Relaxed structures: HfMo2Se2Te4

In HfMo2Se2Te4, every Hf atom was replaced by V or Sn. Each began in the structure of HfMo2Se2Te4, and the atoms and the lattice relaxed within its symmetry.

HfMo2Se2Te4 (P3m1), relaxed in rVV10 (our DFT code):
{"group": "P3m1", "cell": {"a": 3.635, "c": 21.129}, "sites": [["Hf", "1a", 0, 0, 0.0022], ["Mo", "1a", 0, 0, 0.3487], ["Mo", "1b", "1/3", "2/3", 0.6801], ["Se", "1b", "1/3", "2/3", 0.0829], ["Se", "1b", "1/3", "2/3", 0.921], ["Te", "1a", 0, 0, 0.5947], ["Te", "1a", 0, 0, 0.766], ["Te", "1b", "1/3", "2/3", 0.2629], ["Te", "1b", "1/3", "2/3", 0.4342]]}

VMo2Se2Te4 (P3m1), spin-polarized, relaxed in rVV10 (our DFT code):
{"group": "P3m1", "cell": {"a": 3.529, "c": 21.159}, "sites": [["Mo", "1a", 0, 0, 0.3448], ["Mo", "1b", "1/3", "2/3", 0.6846], ["Se", "1b", "1/3", "2/3", 0.0757], ["Se", "1b", "1/3", "2/3", 0.9271], ["Te", "1a", 0, 0, 0.5971], ["Te", "1a", 0, 0, 0.7722], ["Te", "1b", "1/3", "2/3", 0.2573], ["Te", "1b", "1/3", "2/3", 0.4323], ["V", "1a", 0, 0, 0.0015]]}

SnMo2Se2Te4 (P3m1), unstable to distortion according to a learned potential, relaxed in r2SCAN+rVV10 (VASP):
{"group": "P3m1", "cell": {"a": 3.626, "c": 21.018}, "sites": [["Mo", "1a", 0, 0, 0.3507], ["Mo", "1b", "1/3", "2/3", 0.6821], ["Se", "1b", "1/3", "2/3", 0.0802], ["Se", "1b", "1/3", "2/3", 0.9159], ["Sn", "1a", 0, 0, 0.9982], ["Te", "1a", 0, 0, 0.5982], ["Te", "1a", 0, 0, 0.7663], ["Te", "1b", "1/3", "2/3", 0.2665], ["Te", "1b", "1/3", "2/3", 0.4346]]}

VMo2Se2Te4 (P3m1), held on the lattice of HfMo2Se2Te4, spin-polarized, relaxed in rVV10 (our DFT code):
{"group": "P3m1", "cell": {"a": 3.636, "c": 21.149}, "sites": [["Mo", "1a", 0, 0, 0.3454], ["Mo", "1b", "1/3", "2/3", 0.6857], ["Se", "1b", "1/3", "2/3", 0.0729], ["Se", "1b", "1/3", "2/3", 0.9267], ["Te", "1a", 0, 0, 0.5998], ["Te", "1a", 0, 0, 0.7713], ["Te", "1b", "1/3", "2/3", 0.2596], ["Te", "1b", "1/3", "2/3", 0.4312], ["V", "1a", 0, 0, 0.9999]]}

VMo2Se2Te4 (P3m1), held on the lattice of HfMo2Se2Te4, spin-polarized, relaxed in r2SCAN+rVV10 (VASP):
{"group": "P3m1", "cell": {"a": 3.586, "c": 21.264}, "sites": [["Mo", "1a", 0, 0, 0.3474], ["Mo", "1b", "1/3", "2/3", 0.6868], ["Se", "1b", "1/3", "2/3", 0.0685], ["Se", "1b", "1/3", "2/3", 0.9252], ["Te", "1a", 0, 0, 0.6028], ["Te", "1a", 0, 0, 0.7706], ["Te", "1b", "1/3", "2/3", 0.2634], ["Te", "1b", "1/3", "2/3", 0.4313], ["V", "1a", 0, 0, 0.9968]]}
